Computed properties of Ti6Nb2VZn3 (Cmmm)

Ti6Nb2VZn3 was modelled from Ti2VZn (P4/mmm) by replacing 66.7% of the V by Nb in an ordered pattern.

Structure relaxed by PBEsol in a DFT program. Relaxed separately: the machine-learned potential SevenNet-l3i5 and r2SCAN.

Computing times, on virtual CPUs of a shared AMD EPYC server
Method | k-points | One run
PBEsol | 7×5×7 | 67 s on 1 CPU
r2SCAN | 7×5×7 | 83 s on 1 CPU
SevenNet-l3i5 | n/a | under 1 s on 1 CPU
One run is the wall time to compute the 12-atom cell from scratch, at fixed geometry with those k-points, plus any analysis of its bands, orbitals and charges, which differs between methods.

PBEsol: This metal's shear constants change too much with the k-mesh or smearing to give. The density of states is a broadened average over interpolated bands, and can be 20% or more from the value at the Fermi level itself.

The crystal is orthorhombic (Cmmm). Its primitive cell in POSCAR format:
Ti6Nb2VZn3
1.0
-3.2028 -3.2028 0
0 0 -6.0625
6.4186 -3.2158 0
Ti Nb V Zn
6 2 1 3
Direct
0.0036 0.7548 0.0073
0.3297 0.7548 0.6594
0.6667 0.7541 0.3333
0.0036 0.2452 0.0073
0.3297 0.2452 0.6594
0.6667 0.2459 0.3333
0.5017 0 0.0035
0.8316 0 0.6632
0.1667 0 0.3333
0.4976 0.5 0.9952
0.8357 0.5 0.6714
0.1667 0.5 0.3333

Method | Formation energy (eV/atom) | Volume per atom (Å³) | Bulk modulus (GPa) | Density of states within 0.4 eV of E_F (states/eV per atom)
PBEsol | −0.095 | 15.59 | n/a | 1.26
SevenNet-l3i5 | −0.124 | 16.32 | 114 | n/a
r2SCAN | −0.089 | 16.05 | n/a | 1.26

It has no band gap in PBEsol.

At 0 K, SevenNet-l3i5 finds no imaginary vibration in a supercell of 48 atoms. Its PBEsol energy of mixing from Ti2VZn and Ti2NbZn in the P4/mmm structure is +9 meV/atom.